Hexagonal InBC from first principles

InBC was built from AlBC (P-6m2; itself made from AlB2 by substitution) by replacing Al by In.

How was it computed?
VASP relaxed the cell in r2SCAN, with PBE PAW potentials (B, C, In_d), a 520 eV cutoff, Gaussian smearing of 0.1 eV. That geometry also served for MS2 (GPAW). A copy was also relaxed with PBE (VASP) and the machine-learned potential MACE-MPA-0.

Computing times, on virtual CPUs of a shared server
Method | k-points | One run
r2SCAN (VASP) | 14×14×8 | not given
r2SCAN (GPAW) | 14×14×8 | 79 s on 2 CPUs
PBE (VASP) | 14×14×8 | not given
MS2 (GPAW) | 14×14×8 | 71 s on 2 CPUs
MACE-MPA-0 | n/a | under 1 s on 1 CPU
One run is the wall time to compute the 3-atom cell from scratch, at fixed geometry with those k-points, plus any analysis of its bands, orbitals and charges, which differs between methods.

A machine-learned potential finds that this structure, once disturbed, distorts and gains at least 243 meV per atom. The density of states is a broadened average over interpolated bands, and can be 20% or more from the value at the Fermi level itself. The formation energy's elemental references include diamond-cubic C. The Fermi velocity is from interpolated bands, which at times puts it 10 to 20% too low.

What does the calculation predict?
Property | r2SCAN | PBE | MACE-MPA-0 | MS2
Formation energy (eV/atom) | 0.374 | 0.419 | 0.371 | n/a
Volume per atom (Å³) | 12.31 | 12.49 | 14.46 | n/a
Density of states at E_F (states/eV per atom) | 0.23 | 0.26 | n/a | 0.21
Highest phonon at Γ (cm⁻¹) | n/a | 712 | 778 | n/a
Mean Fermi velocity (10⁵ m/s) | 7.7 | 7.2 | n/a | 8.9

It has no band gap in r2SCAN. Local-orbital LDA in the program SIESTA disagrees on the highest TO phonon at Γ, giving 1004 cm⁻¹.

What is known of its stability?
At 0 K, PBE finds it unstable, with imaginary vibration at the zone centre (down to 114i cm⁻¹). In r2SCAN it is unstable against its elements.

Where are the atoms?
The crystal is hexagonal (P-6m2). Its primitive cell in extended XYZ format, in Å:
3
Lattice="2.8377 0 0 -1.4189 2.4576 0 0 0 5.294" pbc="T T T"
B 0 1.638 2.647
C 1.419 0.819 2.647
In 0 0 0